Relaxed structures: Zn2InAl3O8

In Zn2InAl3O8, one Al atom in 6 (site 3 of 3) was replaced by Ti or Ga. All runs used one cell of 28 atoms, in which the atoms and the lattice relaxed.

Zn2InAl3O8 (P1), relaxed in PBEsol (VASP):
28
Lattice="0.0002 6.2958 0 0.6249 3.1479 -5.4621 -8.5318 -1.5742 -0.0031" pbc="T T T"
Al -7.791 4.722 -5.452
Al -7.791 7.87 -5.452
O -4.859 4.722 -5.141
O -4.859 7.87 -5.141
Zn -2.29 4.722 -4.87
Zn -2.29 7.87 -4.87
O -0.337 4.722 -4.783
O -0.337 7.87 -4.783
O -6.982 1.574 -3.71
O -6.982 4.722 -3.71
Al -5.1 1.574 -3.345
Al -5.1 4.722 -3.345
O -3.211 1.574 -3.109
O -3.211 4.721 -3.109
In -8.082 3.148 -2.719
In -8.082 6.296 -2.719
O -5.297 3.148 -2.41
O -5.296 6.296 -2.41
Zn -2.616 3.147 -2.094
Zn -2.615 6.295 -2.094
O -0.69 3.148 -1.742
O -0.69 6.296 -1.742
O -7.335 0 -0.651
O -7.335 3.148 -0.651
Al -5.432 0 -0.572
Al -5.432 3.148 -0.572
O -3.545 0 -0.392
O -3.545 3.148 -0.392

Ti substituting for Al (site 3 of 3) in Zn2InAl3O8 (P1), 1 in 6, spin-polarized, relaxed in PBEsol (VASP):
28
Lattice="0.0005 6.3467 -0.001 0.6379 3.1742 -5.5219 -8.5903 -1.5874 0.0103" pbc="T T T"
Al -7.859 4.756 -5.498
Al -7.855 7.939 -5.497
O -4.881 4.725 -5.171
O -4.882 7.966 -5.173
Zn -2.271 4.729 -4.893
O -0.315 4.756 -4.856
Zn -2.271 7.965 -4.886
O -0.324 7.942 -4.831
O -7.016 4.76 -3.753
O -7.014 1.588 -3.748
Al -5.149 1.579 -3.368
Al -5.146 4.768 -3.367
O -3.262 1.585 -3.138
O -3.255 4.761 -3.141
In -8.176 3.175 -2.754
In -8.138 6.346 -2.738
O -5.326 3.175 -2.477
O -5.336 6.346 -2.43
Zn -2.604 3.171 -2.135
Zn -2.629 6.349 -2.112
O -0.681 3.166 -1.751
O -0.693 6.356 -1.749
O -7.365 -0.001 -0.648
Al -5.475 -0.003 -0.592
O -7.427 3.174 -0.641
Ti -5.445 3.168 -0.565
O -3.59 -0.001 -0.394
O -3.483 3.174 -0.372

Ga substituting for Al (site 3 of 3) in Zn2InAl3O8 (P1), 1 in 6, relaxed in PBEsol (VASP):
28
Lattice="0.0004 6.3267 0 0.6266 3.1634 -5.488 -8.5498 -1.5822 -0.0027" pbc="T T T"
Al -7.821 4.741 -5.478
Al -7.818 7.912 -5.476
O -4.86 4.699 -5.137
O -4.86 7.954 -5.137
Zn -2.297 4.726 -4.884
Zn -2.299 7.926 -4.883
O -0.337 4.741 -4.806
O -0.346 7.914 -4.8
O -7.004 1.576 -3.728
O -7.007 4.751 -3.73
Al -5.113 1.577 -3.357
Al -5.113 4.749 -3.358
O -3.217 1.576 -3.114
O -3.214 4.749 -3.116
In -8.1 3.163 -2.738
In -8.104 6.327 -2.733
O -5.307 3.164 -2.474
O -5.309 6.325 -2.424
Zn -2.615 3.162 -2.116
Zn -2.612 6.326 -2.106
O -0.688 3.164 -1.755
O -0.687 6.327 -1.753
O -7.355 0 -0.663
O -7.393 3.162 -0.654
Al -5.445 0 -0.582
Ga -5.434 3.163 -0.574
O -3.547 0 -0.407
O -3.488 3.162 -0.381
